Orthorhombic Cu6GaP from first principles

Cu6GaP was built from Cu6GaAs (Pmm2; itself made from Cu3Sn by substitution) by replacing As by P.

The geometry is from PBE (VASP, 500 eV cutoff) under symmetry constraints. Values from the machine-learned potential PET-MAD-S 1.6 follow a separate relaxation.

Computing times, on virtual CPUs of a shared server
Method | k-points | One run
PBE (VASP) | 9×7×8 | 2.9 min on 2 CPUs
PET-MAD-S 1.6 | n/a | under 1 s on 1 CPU
One run is the wall time to compute the 8-atom cell from scratch, at fixed geometry with those k-points, plus any analysis of its bands, orbitals and charges, which differs between methods.

The density of states is a broadened average over interpolated bands, and can be 20% or more from the value at the Fermi level itself. The formation energy's elemental references include orthorhombic P.

{"space_group": "Pmm2 (No. 25)", "abc_angstrom": [4.162, 5.284, 4.551], "angles": [90, 90, 90], "sites": [["Cu", "1c", 0.5, 0, 0.3444], ["Cu", "2g", 0, 0.2478, 0.1622], ["Cu", "2h", 0.5, 0.2449, 0.8339], ["Cu", "1b", 0, 0.5, 0.6623], ["Ga", "1d", 0.5, 0.5, 0.321], ["P", "1a", 0, 0, 0.6801]]}

Formation energy (eV/atom): PBE gives −0.035, PET-MAD-S 1.6 gives −0.036
Volume per atom (Å³): PBE gives 12.51, PET-MAD-S 1.6 gives 11.94
Bulk modulus (GPa): PET-MAD-S 1.6 gives 132
Density of states at E_F (states/eV per atom): PBE gives 0.27

It has no band gap in PBE.

At 0 K, PET-MAD-S 1.6 finds no imaginary vibration in a supercell of 64 atoms.